KYIn2Br6 (R3)

The starting structure is a calculated one from the Alexandria database (agm004954707).

We optimised the atoms and lattice with plane-wave r2SCAN, keeping the symmetry. For comparison we relaxed it with the hybrid HSE06, PBEsol and the hybrid HISS+SOC.

Computing times, on virtual CPUs of a shared Intel Xeon server
Method | k-points | One run
r2SCAN | 4×4×4 | 3.5 min on 4 CPUs
PBEsol | 4×4×4 | 83 s on 1 CPU
r2SCAN+rVV10 | 4×4×4 | 2.1 min on 1 CPU
HSE06 | 2×2×2 | 2.4 min on 1 CPU
HISS+SOC | 2×2×2 | 2.8 min on 6 CPUs
One run is the wall time to compute the 10-atom cell from scratch, at fixed geometry with those k-points, plus any analysis of its bands, orbitals and charges, which differs between methods. Semilocal runs correct the energies, forces and stresses of HSE06 and HISS+SOC for a coarse k-mesh, and a single run's time leaves them out.

The formation energy's elemental references include the Br2 molecule. HISS is a doubly range-separated hybrid on PBE, with exact exchange only at middle range. The HSE06 k-mesh is coarse, which can put its gap about 0.05 eV off.

{"space_group": "R3 (No. 146, hexagonal axes)", "abc_angstrom": [8.141, 8.141, 19.863], "angles": [90, 90, 120], "sites": [["K", "3a", 0, 0, 0.9966], ["Br", "9b", 0.0781, 0.3495, 0.0988], ["Br", "9b", 0.054, 0.6454, 0.2623], ["Y", "3a", 0, 0, 0.5058], ["In", "3a", 0, 0, 0.7156], ["In", "3a", 0, 0, 0.2075]]}

K has 6 Br at 3.19 to 3.29 Å; Y has 6 Br at 2.79 to 2.83 Å; In has 6 Br at 3.24 to 3.43 Å.

At 0 K, r2SCAN finds no imaginary vibration at the zone centre.

Band gap (eV): r2SCAN gives 3.69, HSE06 gives 4.22, PBEsol gives 2.98, HISS+SOC gives 4.40
Formation energy (eV/atom): r2SCAN gives −1.670, HSE06 gives −1.574, PBEsol gives −1.474
Volume per atom (Å³): r2SCAN gives 38.00, HSE06 gives 39.45, PBEsol gives 36.76, HISS+SOC gives 38.82
Mean static permittivity: PBEsol gives 10.9
Bulk modulus (GPa): HSE06 gives 12, PBEsol gives 13
Harmonic-mean electron mass (m_e): r2SCAN gives 1.595, PBEsol gives 1.692

In r2SCAN the gap is indirect; the valence edge is mainly Br p and In s.